Crystal record: HfZr3Fe4Cu2 (P1)

HfZr3Fe4Cu2 was built from Zr2Co2Cu (C2/c) by replacing Co by Fe, then replacing 25% of the Zr by Hf in an ordered pattern.

Structure relaxed by r2SCAN in our DFT code. Also run on that structure: the hybrid HSE06 (our DFT code). Relaxed separately: PBEsol (our DFT code) and the machine-learned potential PET-OMat-S.

Computing times, on virtual CPUs of a shared AMD EPYC server
Method | k-points | One run
r2SCAN (our DFT code) | 8×8×5 | 3.5 min on 2 CPUs
r2SCAN (VASP) | 8×8×5 | not given
PBEsol (our DFT code) | 8×8×5 | 1.9 min on 2 CPUs
r2SCAN+rVV10 (our DFT code) | 8×8×5 | 2.2 min on 2 CPUs
HSE06 (our DFT code) | 8×8×5 | 2.7 min on 12 CPUs
PET-OMat-S | n/a | under 1 s on 1 CPU
One run is the wall time to compute the 10-atom cell from scratch, at fixed geometry with those k-points, plus any analysis of its bands, orbitals and charges, which differs between methods.

The properties listed below are for a state with no moment on Fe. HSE06 tends to make a metal's bands too wide and its moments too large, so a GGA is often nearer to measurement. The density of states is a broadened average over interpolated bands, and can be 20% or more from the value at the Fermi level itself.

Formation energy (eV/atom): r2SCAN gives 0.131, PBEsol gives −0.133, PET-OMat-S gives −0.118
Volume per atom (Å³): r2SCAN gives 15.31, PBEsol gives 14.96, PET-OMat-S gives 15.57
Bulk modulus (GPa): PET-OMat-S gives 139
Density of states within 0.4 eV of E_F (states/eV per atom): r2SCAN gives 1.00, HSE06 gives 0.52, PBEsol gives 1.10

It has no band gap in r2SCAN. It has none in HSE06 either.

At 0 K, PET-OMat-S finds no imaginary vibration in a supercell of 80 atoms. In r2SCAN it is unstable against its elements.

The crystal is triclinic (P1). Its primitive cell in extended XYZ format, in Å:
10
Lattice="4.4097 -2.4603 -0.0004 4.413 2.4663 -0.0082 -2.0766 -0.0125 7.0484" pbc="T T T"
Fe 5.691 -0.748 0.004
Fe 1.056 0.724 7.024
Fe 2.087 -0.735 3.506
Fe 4.646 0.756 3.532
Cu 2.857 0.831 5.281
Cu 3.893 -0.838 1.766
Hf 4.354 -1.688 4.557
Zr 2.391 1.682 2.51
Zr 1.358 -1.697 6.002
Zr 5.397 1.681 1.016